TiTaRu2 (P4/mmm)

This crystal was derived from TiNbRu2 (P4/mmm; itself made from NbRu by substitution) by replacing Nb by Ta.

PBEsol: plane-wave DFT (GPAW), gave the structure
MACE-MPA-0: machine-learned potential, relaxed for itself
r2SCAN: meta-GGA DFT (VASP), relaxed for itself

Computing times, on virtual CPUs of a shared server
Method | k-points | One run
PBEsol (GPAW) | 12×12×6 | 1.8 min on 2 CPUs
r2SCAN (VASP) | 12×12×6 | not given
MACE-MPA-0 | n/a | 1.1 s on 1 CPU
One run is the wall time to compute the 4-atom cell from scratch, at fixed geometry with those k-points, plus any analysis of its bands, orbitals and charges, which differs between methods.

The density of states is a broadened average over interpolated bands, and can be 20% or more from the value at the Fermi level itself. The Fermi velocity is from interpolated bands, which at times puts it 10 to 20% too low.

The crystal is tetragonal (P4/mmm). Its primitive cell in JSON:
{"lattice_angstrom": [[3.0642, 0.0, 0.0], [0.0, 3.0642, 0.0], [0.0, 0.0, 6.2994]], "species": ["Ti", "Ta", "Ru", "Ru"], "fractional": [[0.0, 0.0, 0.0], [0.0, 0.0, 0.5], [0.5, 0.5, 0.2397], [0.5, 0.5, 0.7603]]}

Formation energy (eV/atom): PBEsol gives −0.521, MACE-MPA-0 gives −0.562, r2SCAN gives −0.607
Volume per atom (Å³): PBEsol gives 14.79, MACE-MPA-0 gives 15.15, r2SCAN gives 15.09
Bulk modulus (GPa): PBEsol gives 251, MACE-MPA-0 gives 225
Density of states at E_F (states/eV per atom): PBEsol gives 0.78, r2SCAN gives 0.74
Shear modulus (GPa): PBEsol gives 85, MACE-MPA-0 gives 59
Debye temperature from elasticity (K): PBEsol gives 362, MACE-MPA-0 gives 303
Highest phonon at Γ (cm⁻¹): PBEsol gives 279, MACE-MPA-0 gives 269
Mean Fermi velocity (10⁵ m/s): PBEsol gives 3.5, r2SCAN gives 3.4

It has no band gap in PBEsol, and the states at the Fermi level are mainly Ru d and Ta d.

At 0 K, PBEsol finds no imaginary vibration at the zone centre.